Relaxed structures: ScZnAlO4

In ScZnAlO4, one Sc atom in 4 was replaced by Mg, Ti or In. All runs used one cell of 28 atoms, in which the atoms and the lattice relaxed.

ScZnAlO4 (R3m), relaxed in LDA (VASP):
{"group": "R3m", "cell": {"a": 3.189, "c": 25.036}, "sites": [["Al", "3a", 0, 0, 0.7859], ["O", "3a", 0, 0, 0.1182], ["O", "3a", 0, 0, 0.2976], ["O", "3a", 0, 0, 0.7116], ["O", "3a", 0, 0, 0.8607], ["Sc", "3a", 0, 0, 0.0053], ["Zn", "3a", 0, 0, 0.2207]]}

Mg substituting for Sc in ScZnAlO4 (R3m), 1 in 4, spin-polarized, relaxed in LDA (VASP):
{"group": "R3m", "cell": {"a": 6.334, "c": 25.153}, "sites": [["Al", "3a", 0, 0, 0.2856], ["Al", "9b", 0.0006, 0.5003, 0.2844], ["Mg", "3a", 0, 0, 0.5042], ["O", "3a", 0, 0, 0.2123], ["O", "3a", 0, 0, 0.361], ["O", "3a", 0, 0, 0.6207], ["O", "3a", 0, 0, 0.7963], ["O", "9b", 0.0011, 0.5005, 0.2117], ["O", "9b", 0.0032, 0.5016, 0.7969], ["O", "9b", 0.1669, 0.3338, 0.9528], ["O", "9b", 0.1675, 0.3349, 0.6939], ["Sc", "9b", 0.0001, 0.5001, 0.5049], ["Zn", "3a", 0, 0, 0.7202], ["Zn", "9b", 0.0001, 0.5001, 0.7219]]}

Ti substituting for Sc in ScZnAlO4 (R3m), 1 in 4, spin-polarized, relaxed in LDA (VASP):
{"group": "R3m", "cell": {"a": 6.338, "c": 25.121}, "sites": [["Al", "3a", 0, 0, 0.7147], ["Al", "9b", 0.1678, 0.3355, 0.0474], ["O", "3a", 0, 0, 0.202], ["O", "3a", 0, 0, 0.3788], ["O", "3a", 0, 0, 0.6405], ["O", "3a", 0, 0, 0.7885], ["O", "9b", 0.0023, 0.5011, 0.6392], ["O", "9b", 0.0066, 0.5033, 0.2023], ["O", "9b", 0.1675, 0.335, 0.7165], ["O", "9b", 0.1736, 0.3472, 0.1219], ["Sc", "9b", 0.1671, 0.3343, 0.827], ["Ti", "3a", 0, 0, 0.4973], ["Zn", "3a", 0, 0, 0.2791], ["Zn", "9b", 0.0012, 0.5006, 0.2788]]}

In substituting for Sc in ScZnAlO4 (R3m), 1 in 4, relaxed in LDA (VASP):
{"group": "R3m", "cell": {"a": 6.398, "c": 25.165}, "sites": [["Al", "3a", 0, 0, 0.7138], ["Al", "9b", 0.1671, 0.3341, 0.0471], ["In", "3a", 0, 0, 0.4968], ["O", "3a", 0, 0, 0.2021], ["O", "3a", 0, 0, 0.3812], ["O", "3a", 0, 0, 0.6389], ["O", "3a", 0, 0, 0.7879], ["O", "9b", 0.0004, 0.5002, 0.3811], ["O", "9b", 0.0046, 0.5023, 0.7876], ["O", "9b", 0.1674, 0.3348, 0.9727], ["O", "9b", 0.172, 0.344, 0.537], ["Sc", "9b", 0.0003, 0.5001, 0.4944], ["Zn", "3a", 0, 0, 0.279], ["Zn", "9b", 0.1673, 0.3346, 0.6136]]}
